Monoclinic Sr3TeS6 from first principles

Sr3TeS6 was modelled from Sr3WO6 (C2/m) by replacing O by S, then replacing W by Te.

We optimised the atoms and lattice with plane-wave HSE06 in VASP, keeping the symmetry. We then ran rSCAN (VASP) on the result. For comparison we relaxed it with r2SCAN (VASP) and the machine-learned potential SevenNet-0.

Computing times, on virtual CPUs of a shared Intel Xeon server
Method | k-points | One run
HSE06 (VASP) | 3×3×3 | 8 min on 16 CPUs
r2SCAN (VASP) | 5×5×5 | 3.9 min on 2 CPUs
rSCAN (VASP) | 5×5×5 | 9.1 min on 1 CPU
SCAN0 (VASP) | 3×3×3 | 3.5 min on 16 CPUs
SevenNet-0 | n/a | under 1 s on 1 CPU
One run is the wall time to compute the 10-atom cell from scratch, at fixed geometry with those k-points, plus any analysis of its bands, orbitals and charges, which differs between methods. Semilocal runs correct the energies, forces and stresses of HSE06 (VASP) for a coarse k-mesh, and a single run's time leaves them out.

A machine-learned potential finds that this structure, once disturbed, distorts and gains at least 40 meV per atom. Spin-orbit coupling is left out of the properties listed below, though the crystal holds Te. The formation energy's elemental references include the S8 molecule. The HSE06 k-mesh is coarse, which can put its gap about 0.05 eV off.

{"space_group": "C2/m (No. 12)", "abc_angstrom": [12.152, 7.12, 7.269], "angles": [90, 121.96, 90], "sites": [["S", "4i", 0.2791, 0, 0.167], ["S", "8j", 0.0717, 0.261, 0.3469], ["Sr", "2a", 0, 0, 0], ["Sr", "4i", 0.2436, 0, 0.7204], ["Te", "2d", 0, 0.5, 0.5]]}

Te has 6 S at 2.43 to 2.49 Å.

At 0 K, SevenNet-0 finds it unstable, with imaginary vibration at the zone centre (down to 42i cm⁻¹).

Property | HSE06 | r2SCAN | SevenNet-0 | rSCAN
Band gap (eV) | 0.90 | 0.24 | n/a | 0.27
Formation energy (eV/atom) | −1.117 | −1.249 | −1.071 | n/a
Volume per atom (Å³) | 26.68 | 26.84 | 26.99 | n/a